Relaxed structures: W2Si3C5

The amount of N in W2Si3C5 was varied, by putting it in place of one C atom (site 5 of 5) in cells of 30 and 10 atoms. In each cell the atoms and the lattice relaxed.

N substituting for C (site 5 of 5) in W2Si3C5 (P3m1), 6.67% N, relaxed in PBEsol (VASP) (doubtful: the cells may differ in a second way, such as a distortion that only some of them made, so their differences needn't come from the stated change):
30
Lattice="0 5.3442 0.0071 -4.618 -2.6721 -0.0036 0 0.0184 13.6578" pbc="T T T"
Si -1.543 -0.881 0.096
Si -3.077 1.791 0.1
Si -0.001 1.791 0.099
C -1.541 -0.888 2.009
C -3.079 1.784 2.012
C -0.001 1.78 2.032
Si -1.547 0.887 2.624
Si -3.073 3.559 2.627
Si -0.001 3.57 2.622
C -1.636 0.834 4.519
C -2.983 3.506 4.522
C -0.001 3.672 4.513
W -3.172 -0.059 5.502
W -0.001 0.09 5.503
W -1.448 2.613 5.505
C -3.076 -0.006 7.615
C -1.544 2.666 7.618
C -0.001 5.308 7.622
Si -0.001 1.756 8.115
Si -3.07 1.769 8.189
Si -1.549 4.441 8.193
N -0.001 1.701 9.957
C -1.637 -0.812 10.156
C -2.982 1.86 10.159
W -3.226 0.064 11.062
W -1.394 2.736 11.065
W -0.001 5.354 11.056
C -0.001 0.027 13.144
C -3.079 0.031 13.156
C -1.541 2.703 13.159

N substituting for C (site 5 of 5) in W2Si3C5 (P3m1), 20% N, relaxed in PBEsol (VASP):
10
Lattice="3.0466 0 0 -1.5233 2.6384 0 0 0 13.7598" pbc="T T T"
Si 0 1.759 0.109
C 0 1.759 2.054
Si 1.523 0.879 2.65
C 1.523 0.879 4.558
W 0 0 5.555
C 0 0 7.659
Si 0 1.759 8.244
N 0 1.759 10.045
W 0 0 11.197
C 0 0 13.288
